Relaxed structures from a DFT study of Ca on Si's site in Si3N4 (P63/m)

They can include metastable forms and reference structures, such as a clean host or a free molecule. Learned potentials proposed many of the starting structures, and made any amorphous part.

A periodic cell (CaN48Si35, charge -2), relaxed in DD-RSH-CAM:
84
Lattice="3.8028 -6.5866 5.8122 -7.6055 0 5.8122 -3.8028 -6.5866 -5.8122" pbc="T T T"
N -2.804 -8.737 -2.18
N -2.396 -4.583 -2.191
N -6.306 -6.47 -2.117
Si -4.037 -3.966 -2.098
N -1.262 -11.039 -1.107
N -8.98 -6.826 -0.754
Si -3.568 -9.304 -0.726
N -5.156 -8.571 -0.71
N -1.491 -6.752 -0.74
Si -6.183 -5.442 -0.725
Si -1.583 -5.037 -0.739
N -1.378 -1.951 -0.744
N -4.754 -4.474 -0.611
Ca -0.369 -10.507 0.729
N -7.586 -8.774 0.701
N -2.74 -8.809 0.73
Si -5.998 -8.104 0.735
Si -8.968 -7.724 0.726
Si -1.379 -7.666 0.734
N -6.187 -6.385 0.745
N -2.367 -4.568 0.745
N -3.787 -2.192 0.735
Si -2.201 -1.491 0.721
N 0.055 -8.431 0.751
Si -3.966 -3.915 0.772
Si -5.441 -11.672 2.177
N -3.873 -11 2.156
Si -3.579 -9.299 2.186
N -5.166 -8.558 2.185
N -8.968 -6.822 2.208
N -1.513 -6.755 2.207
Si -6.189 -5.439 2.191
Si -9.135 -5.086 2.168
Si -1.564 -5.044 2.199
N -7.539 -4.395 2.241
N -4.778 -4.436 2.193
N 0.027 -4.375 2.191
Si -7.386 -2.686 2.183
Si 0.221 -2.658 2.178
N -1.368 -1.958 2.179
Si -2.507 -12.056 2.265
N -1.252 -11.065 2.562
N -6.237 -11.222 3.633
Si -7.84 -10.513 3.563
N -7.593 -8.79 3.642
N -2.804 -8.744 3.634
Si 1.555 -8.152 3.591
Si -1.389 -7.755 3.619
N 1.278 -6.458 3.553
N -6.171 -6.38 3.646
N -2.414 -4.595 3.642
Si -3.994 -3.915 3.619
N -6.575 -2.171 3.631
N -3.793 -2.224 3.599
Si -5.16 -1.172 3.622
N -0.029 -8.827 3.658
Si -6.004 -8.112 3.651
Si -8.981 -7.752 3.655
Si -2.211 -1.557 3.652
N -3.737 -10.983 5.021
Si 1.303 -5.47 4.991
N -4.816 -4.362 5.039
Si -5.333 -11.678 5.085
Si -3.587 -9.273 5.079
N -5.149 -8.539 5.092
N -1.424 -6.812 5.085
Si -6.193 -5.398 5.078
Si -1.62 -5.089 5.091
N -7.589 -4.374 5.096
N -0.062 -4.416 5.094
Si -7.394 -2.654 5.079
N -5.999 -11.298 6.532
N -2.772 -8.785 6.538
Si -5.983 -8.008 6.536
Si -1.379 -7.761 6.533
N 1.412 -6.354 6.533
N -6.031 -6.274 6.523
N -2.46 -4.65 6.525
Si -4.008 -3.895 6.484
N -6.587 -2.146 6.534
N -4.801 -4.366 7.899
N -5.145 -8.543 7.981
N -1.417 -6.811 7.979
Si -6.178 -5.4 7.99

A periodic cell (CaN48Si35, charge +4), relaxed in HSE06:
84
Lattice="3.8028 -6.5866 5.8122 -7.6055 0 5.8122 -3.8028 -6.5866 -5.8122" pbc="T T T"
N -2.814 -8.771 -2.173
Si -1.419 -7.769 -2.154
N -6.193 -6.406 -2.218
N -2.416 -4.569 -2.208
Si -6.246 -5.481 -0.766
Si -1.545 -5.018 -0.812
N -4.862 -4.408 -0.831
Si -3.648 -9.264 -0.746
N -5.226 -8.589 -0.737
N -9.026 -6.811 -0.713
N -1.483 -6.76 -0.733
N -1.434 -2.064 -0.743
N -0.87 -11.212 -0.545
N -0.192 -10.856 0.726
N -2.918 -8.567 0.72
Ca 0.039 -8.567 0.722
Si -6.035 -8.126 0.729
Si -8.999 -7.756 0.741
Si -2.357 -6.943 0.722
N -6.161 -6.396 0.709
N -2.544 -4.949 0.716
Si -4.103 -3.985 0.677
N -3.868 -2.279 0.657
Si -2.261 -1.593 0.712
N -7.619 -8.783 0.791
N -0.88 -11.21 1.991
Si -2.408 -12.089 2.122
N -7.652 -4.436 2.138
Si -5.361 -11.652 2.185
N -3.75 -10.981 2.153
Si -3.641 -9.268 2.177
N -5.226 -8.575 2.214
N -9.015 -6.822 2.208
N -1.483 -6.759 2.177
Si -6.253 -5.469 2.169
Si 1.444 -5.396 2.233
Si -9.256 -5.11 2.16
N -4.872 -4.41 2.168
N 0.031 -4.405 2.153
Si 0.201 -2.671 2.173
N -1.431 -2.077 2.154
Si -1.548 -5.012 2.261
Si -7.384 -2.763 2.266
N -0.008 -8.79 3.365
Si -0.212 -10.531 3.505
N -6.181 -11.179 3.642
N -2.756 -8.82 3.599
Si 1.593 -8.099 3.614
Si -1.401 -7.756 3.6
N 1.412 -6.381 3.65
Si -4.026 -3.896 3.632
N -3.823 -2.196 3.609
Si -2.235 -1.551 3.612
Si -5.185 -1.159 3.641
Si -6.028 -8.086 3.666
N -6.223 -6.374 3.654
N -2.426 -4.584 3.655
N -6.569 -2.216 3.66
Si -7.768 -10.538 3.762
N -7.618 -8.791 3.922
Si -3.583 -9.351 5.004
Si -5.441 -11.692 5.097
N -3.833 -11.022 5.13
N -5.099 -8.494 5.076
N -1.401 -6.807 5.053
Si 1.397 -5.483 5.14
Si -6.17 -5.399 5.085
Si -1.576 -5.06 5.101
N -7.582 -4.397 5.125
N -4.79 -4.392 5.107
N 0.041 -4.394 5.112
Si -7.397 -2.666 5.11
N -6.375 -11.214 6.539
N -3.014 -8.542 6.538
Si -4.811 -7.678 6.546
Si -1.371 -7.706 6.53
N 1.316 -6.479 6.53
N -6.609 -2.164 6.549
N -5.948 -6.37 6.564
N -2.42 -4.638 6.556
Si -3.992 -3.905 6.589
N -5.104 -8.506 8.007
N -1.414 -6.798 7.995
N -4.779 -4.378 8.095

A periodic cell (CaN48Si35, charge +4), relaxed in DD-RSH-CAM:
84
Lattice="3.8028 -6.5866 5.8122 -7.6055 0 5.8122 -3.8028 -6.5866 -5.8122" pbc="T T T"
N -2.819 -8.776 -2.171
Si -1.425 -7.776 -2.152
N -6.188 -6.397 -2.222
N -2.414 -4.576 -2.212
Si -6.243 -5.477 -0.767
Si -1.542 -5.026 -0.818
N -4.857 -4.409 -0.83
Si -3.66 -9.258 -0.745
N -5.233 -8.582 -0.739
N -9.021 -6.828 -0.717
N -1.493 -6.763 -0.734
N -1.433 -2.056 -0.743
N -0.873 -11.192 -0.537
N -0.19 -10.832 0.727
N -2.934 -8.557 0.721
Ca 0.036 -8.547 0.726
Si -6.04 -8.119 0.729
Si -9.002 -7.767 0.739
Si -2.36 -6.94 0.721
N -6.161 -6.391 0.708
N -2.535 -4.957 0.714
Si -4.095 -3.984 0.676
N -3.865 -2.277 0.658
Si -2.259 -1.585 0.711
N -7.618 -8.786 0.789
N -0.883 -11.188 1.985
Si -2.408 -12.077 2.12
N -7.652 -4.44 2.143
Si -5.363 -11.66 2.186
N -3.757 -10.976 2.152
Si -3.652 -9.263 2.178
N -5.233 -8.569 2.216
N -9.011 -6.838 2.209
N -1.492 -6.762 2.178
Si -6.248 -5.464 2.168
Si 1.453 -5.389 2.234
Si -9.254 -5.128 2.162
N -4.864 -4.412 2.165
N 0.033 -4.406 2.157
Si 0.196 -2.67 2.173
N -1.431 -2.068 2.154
Si -1.544 -5.019 2.264
Si -7.391 -2.767 2.267
N -0.005 -8.783 3.37
Si -0.202 -10.527 3.507
N -6.18 -11.19 3.645
N -2.765 -8.819 3.599
Si 1.596 -8.088 3.616
Si -1.409 -7.76 3.602
Si -4.018 -3.896 3.631
N -3.82 -2.198 3.605
Si -2.238 -1.542 3.61
Si -5.187 -1.17 3.637
Si -6.028 -8.077 3.668
N -6.217 -6.367 3.655
N 1.419 -6.369 3.654
N -2.419 -4.586 3.655
N -6.572 -2.224 3.658
Si -7.755 -10.534 3.763
N -7.615 -8.788 3.922
Si -3.592 -9.353 5.003
Si -5.438 -11.712 5.093
N -3.833 -11.025 5.121
N -5.099 -8.489 5.077
N -1.406 -6.811 5.055
Si 1.397 -5.476 5.147
Si -6.162 -5.391 5.084
Si -1.575 -5.064 5.103
N -7.582 -4.4 5.122
N -4.782 -4.39 5.105
N 0.039 -4.39 5.113
Si -7.399 -2.669 5.109
N -6.377 -11.294 6.538
N -3.025 -8.547 6.538
Si -4.821 -7.683 6.547
Si -1.378 -7.713 6.529
N 1.319 -6.471 6.533
N -6.611 -2.173 6.549
N -5.939 -6.361 6.564
N -2.417 -4.642 6.557
Si -3.985 -3.905 6.589
N -5.101 -8.499 8.009
N -1.418 -6.805 7.992
N -4.772 -4.374 8.099
